Relaxed structures: MgAg3

In MgAg3, one Mg atom in 8 was replaced by Li, Cu or Cd. All runs used one cell of 32 atoms, in which the atoms and the lattice relaxed.

Li substituting for Mg in MgAg3 (I4/mmm), 1 in 8, relaxed in PBEsol (VASP):
{"group": "P4/mmm", "cell": {"a": 8.142, "c": 8.123}, "sites": [["Ag", "1b", 0, 0, 0.5], ["Ag", "1d", 0.5, 0.5, 0.5], ["Ag", "2e", 0, 0.5, 0.5], ["Ag", "4j", 0.2489, 0.2489, 0], ["Ag", "8s", 0, 0.2481, 0.2484], ["Ag", "8t", 0.2495, 0.5, 0.25], ["Li", "1a", 0, 0, 0], ["Mg", "1c", 0.5, 0.5, 0], ["Mg", "2f", 0, 0.5, 0], ["Mg", "4k", 0.2492, 0.2492, 0.5]]}

Cu substituting for Mg in MgAg3 (I4/mmm), 1 in 8, relaxed in PBEsol (VASP):
{"group": "P4/mmm", "cell": {"a": 8.1, "c": 8.163}, "sites": [["Ag", "1b", 0, 0, 0.5], ["Ag", "1d", 0.5, 0.5, 0.5], ["Ag", "2e", 0, 0.5, 0.5], ["Ag", "4j", 0.2465, 0.2465, 0], ["Ag", "8s", 0, 0.2464, 0.2467], ["Ag", "8t", 0.2493, 0.5, 0.2493], ["Cu", "1a", 0, 0, 0], ["Mg", "1c", 0.5, 0.5, 0], ["Mg", "2f", 0, 0.5, 0], ["Mg", "4k", 0.2498, 0.2498, 0.5]]}

Cd substituting for Mg in MgAg3 (I4/mmm), 1 in 8, relaxed in PBEsol (VASP):
{"group": "P4/mmm", "cell": {"a": 8.163, "c": 8.159}, "sites": [["Ag", "1b", 0, 0, 0.5], ["Ag", "1d", 0.5, 0.5, 0.5], ["Ag", "2e", 0, 0.5, 0.5], ["Ag", "4j", 0.2513, 0.2513, 0], ["Ag", "8s", 0, 0.2511, 0.2515], ["Ag", "8t", 0.2502, 0.5, 0.25], ["Cd", "1a", 0, 0, 0], ["Mg", "1c", 0.5, 0.5, 0], ["Mg", "2f", 0, 0.5, 0], ["Mg", "4k", 0.2507, 0.2507, 0.5]]}
